Crystal record: MgLaGa4 (F-43m)

MgLaGa4 was built from CaLaAl4 (F-43m) by replacing Al by Ga, then replacing Ca by Mg.

r2SCAN: meta-GGA DFT (our DFT code), gave the structure
PBEsol: plane-wave DFT (our DFT code), relaxed for itself
MACE-MPA-0: machine-learned potential, relaxed for itself
HSE12: hybrid DFT (our DFT code), relaxed for itself

Computing times, on virtual CPUs of a shared AMD EPYC server
Method | k-points | One run
r2SCAN (our DFT code) | 8×8×8 | 43 s on 1 CPU
r2SCAN (VASP) | 8×8×8 | not given
PBEsol (our DFT code) | 8×8×8 | 25 s on 1 CPU
r2SCAN+SOC (our DFT code) | 8×8×8 | 69 s on 1 CPU
TM (VASP) | 8×8×8 | not given
HSE06 (our DFT code) | 8×8×8 | 50 s on 8 CPUs
HSE12 (our DFT code) | 8×8×8 | 60 s on 8 CPUs
MACE-MPA-0 | n/a | under 1 s on 1 CPU
One run is the wall time to compute the 6-atom cell from scratch, at fixed geometry with those k-points, plus any analysis of its bands, orbitals and charges, which differs between methods.

A machine-learned potential finds that this structure, once disturbed, distorts and gains at least 112 meV per atom. HSE12 tends to make a metal's bands too wide and its moments too large, so a GGA is often nearer to measurement. HSE12 is a refit of the screened hybrid HSE06, with more exact exchange. The density of states is a broadened average over interpolated bands, and can be 20% or more from the value at the Fermi level itself.

Method | Formation energy (eV/atom) | Volume per atom (Å³) | Density of states within 0.4 eV of E_F (states/eV per atom)
r2SCAN | −0.288 | 20.54 | 0.65
PBEsol | −0.315 | 20.12 | 0.69
MACE-MPA-0 | −0.301 | 20.92 | n/a
HSE12 | n/a | 20.79 | 0.57

It has no band gap in r2SCAN, and the states at the Fermi level are mainly Ga p and La d. It has none in HSE06 or HSE12 either.

At 0 K, PBEsol finds it unstable against strain.

The crystal is cubic (F-43m). Its primitive cell in POSCAR format:
MgLaGa4
1.0
0 3.9495 3.9495
3.9495 0 3.9495
3.9495 3.9495 0
Ga Mg La
4 1 1
Direct
0.3749 0.8754 0.3749
0.3749 0.3749 0.8754
0.3749 0.3749 0.3749
0.8754 0.3749 0.3749
0 0 0
0.75 0.75 0.75